Relaxed structures: InGa3Sb4

In InGa3Sb4, one Sb atom in 16 (next to 4 Ga) was replaced by Ge or As. All runs used one cell of 32 atoms, in which the atoms and the lattice relaxed.

InGa3Sb4 (Pmm2), relaxed in r2SCAN+SOC:
{"group": "Pmm2", "cell": {"a": 4.404, "b": 8.828, "c": 6.251}, "sites": [["Ga", "1b", 0, 0.5, 0.9986], ["Ga", "2h", 0.5, 0.2576, 0.4997], ["In", "1a", 0, 0, 0], ["Sb", "1c", 0.5, 0, 0.2762], ["Sb", "1d", 0.5, 0.5, 0.2422], ["Sb", "2g", 0, 0.2614, 0.7417]]}

InGa3Sb4 (Pmm2), relaxed in HSE06:
{"group": "Pmm2", "cell": {"a": 4.407, "b": 8.828, "c": 6.248}, "sites": [["Ga", "1b", 0, 0.5, 0.9988], ["Ga", "2h", 0.5, 0.2573, 0.4998], ["In", "1a", 0, 0, 0.0002], ["Sb", "1c", 0.5, 0, 0.2751], ["Sb", "1d", 0.5, 0.5, 0.2425], ["Sb", "2g", 0, 0.2609, 0.7419]]}

InGa3Sb4 (Pmm2), relaxed in PBE0:
{"group": "Pmm2", "cell": {"a": 4.402, "b": 8.818, "c": 6.24}, "sites": [["Ga", "1b", 0, 0.5, 0.9988], ["Ga", "2h", 0.5, 0.2573, 0.4998], ["In", "1a", 0, 0, 0.0002], ["Sb", "1c", 0.5, 0, 0.2751], ["Sb", "1d", 0.5, 0.5, 0.2425], ["Sb", "2g", 0, 0.2609, 0.7419]]}

Ge substituting for Sb (next to 4 Ga) in InGa3Sb4 (Pmm2), 1 in 16, relaxed in r2SCAN:
{"group": "Fmm2", "cell": {"a": 17.511, "b": 17.554, "c": 12.435}, "sites": [["Ga", "8c", 0, 0.1127, 0.6342], ["Ga", "8c", 0, 0.122, 0.1245], ["Ga", "8d", 0.1163, 0, 0.8669], ["Ga", "8d", 0.1259, 0, 0.3758], ["Ga", "16e", 0.2499, 0.1204, 0.1243], ["Ge", "4a", 0, 0, 0.7541], ["In", "16e", 0.1243, 0.2498, 0.3761], ["Sb", "4a", 0, 0, 0.2539], ["Sb", "8b", 0.25, 0.25, 0.2366], ["Sb", "8c", 0, 0.248, 0.7354], ["Sb", "8d", 0.248, 0, 0.7552], ["Sb", "16e", 0.1234, 0.1188, 0.5061], ["Sb", "16e", 0.1247, 0.1176, 0.0022]]}

Ge substituting for Sb (next to 4 Ga) in InGa3Sb4 (Pmm2), 1 in 16, relaxed in PBEsol:
{"group": "Fmm2", "cell": {"a": 17.437, "b": 17.475, "c": 12.384}, "sites": [["Ga", "8c", 0, 0.1128, 0.6341], ["Ga", "8c", 0, 0.122, 0.1245], ["Ga", "8d", 0.1164, 0, 0.8668], ["Ga", "8d", 0.1258, 0, 0.3756], ["Ga", "16e", 0.2499, 0.1204, 0.1243], ["Ge", "4a", 0, 0, 0.7541], ["In", "16e", 0.1242, 0.2498, 0.3762], ["Sb", "4a", 0, 0, 0.2539], ["Sb", "8b", 0.25, 0.25, 0.2368], ["Sb", "8c", 0, 0.2479, 0.7353], ["Sb", "8d", 0.248, 0, 0.7554], ["Sb", "16e", 0.1233, 0.119, 0.5061], ["Sb", "16e", 0.1248, 0.1175, 0.0022]]}

Ge substituting for Sb (next to 4 Ga) in InGa3Sb4 (Pmm2), 1 in 16, relaxed in r2SCAN+SOC:
{"group": "Fmm2", "cell": {"a": 17.512, "b": 17.557, "c": 12.431}, "sites": [["Ga", "8c", 0, 0.1127, 0.6343], ["Ga", "8c", 0, 0.122, 0.1245], ["Ga", "8d", 0.1163, 0, 0.8669], ["Ga", "8d", 0.1259, 0, 0.3758], ["Ga", "16e", 0.2498, 0.1205, 0.1242], ["Ge", "4a", 0, 0, 0.7541], ["In", "16e", 0.1242, 0.2497, 0.3761], ["Sb", "4a", 0, 0, 0.2539], ["Sb", "8b", 0.25, 0.25, 0.2367], ["Sb", "8c", 0, 0.248, 0.7353], ["Sb", "8d", 0.248, 0, 0.7552], ["Sb", "16e", 0.1234, 0.1189, 0.5061], ["Sb", "16e", 0.1247, 0.1176, 0.0022]]}

Ge substituting for Sb (next to 4 Ga) in InGa3Sb4 (Pmm2), 1 in 16, relaxed in HSE06:
{"group": "Fmm2", "cell": {"a": 17.529, "b": 17.57, "c": 12.453}, "sites": [["Ga", "8c", 0, 0.1131, 0.6339], ["Ga", "8c", 0, 0.1221, 0.1246], ["Ga", "8d", 0.1166, 0, 0.8672], ["Ga", "8d", 0.1259, 0, 0.3758], ["Ga", "16e", 0.2499, 0.1206, 0.1243], ["Ge", "4a", 0, 0, 0.754], ["In", "16e", 0.1242, 0.2498, 0.3761], ["Sb", "4a", 0, 0, 0.2538], ["Sb", "8b", 0.25, 0.25, 0.2372], ["Sb", "8c", 0, 0.2481, 0.7357], ["Sb", "8d", 0.2481, 0, 0.755], ["Sb", "16e", 0.1235, 0.1191, 0.5058], ["Sb", "16e", 0.1247, 0.1179, 0.0022]]}

As substituting for Sb (next to 4 Ga) in InGa3Sb4 (Pmm2), 1 in 16, relaxed in r2SCAN:
{"group": "Fmm2", "cell": {"a": 17.533, "b": 17.574, "c": 12.425}, "sites": [["As", "4a", 0, 0, 0.7536], ["Ga", "8c", 0, 0.1149, 0.6318], ["Ga", "8c", 0, 0.1223, 0.1248], ["Ga", "8d", 0.1184, 0, 0.8694], ["Ga", "8d", 0.1259, 0, 0.3757], ["Ga", "16e", 0.2495, 0.1205, 0.1241], ["In", "16e", 0.1246, 0.2492, 0.3761], ["Sb", "4a", 0, 0, 0.2537], ["Sb", "8b", 0.25, 0.25, 0.2367], ["Sb", "8c", 0, 0.248, 0.737], ["Sb", "8d", 0.2481, 0, 0.754], ["Sb", "16e", 0.124, 0.1185, 0.002], ["Sb", "16e", 0.124, 0.1182, 0.5063]]}

As substituting for Sb (next to 4 Ga) in InGa3Sb4 (Pmm2), 1 in 16, relaxed in PBEsol:
{"group": "Fmm2", "cell": {"a": 17.457, "b": 17.514, "c": 12.387}, "sites": [["As", "4a", 0, 0, 0.7535], ["Ga", "8c", 0, 0.1149, 0.632], ["Ga", "8c", 0, 0.1223, 0.125], ["Ga", "8d", 0.1183, 0, 0.8691], ["Ga", "8d", 0.1259, 0, 0.3755], ["Ga", "16e", 0.2495, 0.1206, 0.1242], ["In", "16e", 0.1245, 0.2492, 0.3764], ["Sb", "4a", 0, 0, 0.2535], ["Sb", "8b", 0.25, 0.25, 0.2367], ["Sb", "8c", 0, 0.248, 0.7369], ["Sb", "8d", 0.2481, 0, 0.7539], ["Sb", "16e", 0.124, 0.1182, 0.5063], ["Sb", "16e", 0.124, 0.1184, 0.0019]]}

As substituting for Sb (next to 4 Ga) in InGa3Sb4 (Pmm2), 1 in 16, relaxed in r2SCAN+SOC:
{"group": "Fmm2", "cell": {"a": 17.534, "b": 17.582, "c": 12.436}, "sites": [["As", "4a", 0, 0, 0.7536], ["Ga", "8c", 0, 0.1149, 0.6319], ["Ga", "8c", 0, 0.1223, 0.1249], ["Ga", "8d", 0.1184, 0, 0.8693], ["Ga", "8d", 0.1259, 0, 0.3757], ["Ga", "16e", 0.2495, 0.1206, 0.1241], ["In", "16e", 0.1246, 0.2492, 0.3761], ["Sb", "4a", 0, 0, 0.2536], ["Sb", "8b", 0.25, 0.25, 0.2367], ["Sb", "8c", 0, 0.248, 0.737], ["Sb", "8d", 0.2481, 0, 0.7539], ["Sb", "16e", 0.124, 0.1185, 0.002], ["Sb", "16e", 0.124, 0.1182, 0.5063]]}

As substituting for Sb (next to 4 Ga) in InGa3Sb4 (Pmm2), 1 in 16, relaxed in HSE06:
{"group": "Fmm2", "cell": {"a": 17.549, "b": 17.583, "c": 12.432}, "sites": [["As", "4a", 0, 0, 0.7534], ["Ga", "8c", 0, 0.1152, 0.6316], ["Ga", "8c", 0, 0.1224, 0.1249], ["Ga", "8d", 0.1185, 0, 0.8694], ["Ga", "8d", 0.1259, 0, 0.3756], ["Ga", "16e", 0.2495, 0.1207, 0.1241], ["In", "16e", 0.1246, 0.2493, 0.376], ["Sb", "4a", 0, 0, 0.2535], ["Sb", "8b", 0.25, 0.25, 0.2373], ["Sb", "8c", 0, 0.248, 0.7376], ["Sb", "8d", 0.2481, 0, 0.7538], ["Sb", "16e", 0.124, 0.1187, 0.002], ["Sb", "16e", 0.1241, 0.1184, 0.5061]]}

As substituting for Sb (next to 4 Ga) in InGa3Sb4 (Pmm2), 1 in 16, relaxed in PBE0:
{"group": "Fmm2", "cell": {"a": 17.527, "b": 17.561, "c": 12.416}, "sites": [["As", "4a", 0, 0, 0.7534], ["Ga", "8c", 0, 0.1152, 0.6316], ["Ga", "8c", 0, 0.1224, 0.1249], ["Ga", "8d", 0.1185, 0, 0.8694], ["Ga", "8d", 0.1259, 0, 0.3756], ["Ga", "16e", 0.2495, 0.1207, 0.1241], ["In", "16e", 0.1246, 0.2492, 0.376], ["Sb", "4a", 0, 0, 0.2535], ["Sb", "8b", 0.25, 0.25, 0.2373], ["Sb", "8c", 0, 0.248, 0.7375], ["Sb", "8d", 0.2481, 0, 0.7538], ["Sb", "16e", 0.124, 0.1187, 0.002], ["Sb", "16e", 0.1241, 0.1184, 0.5061]]}
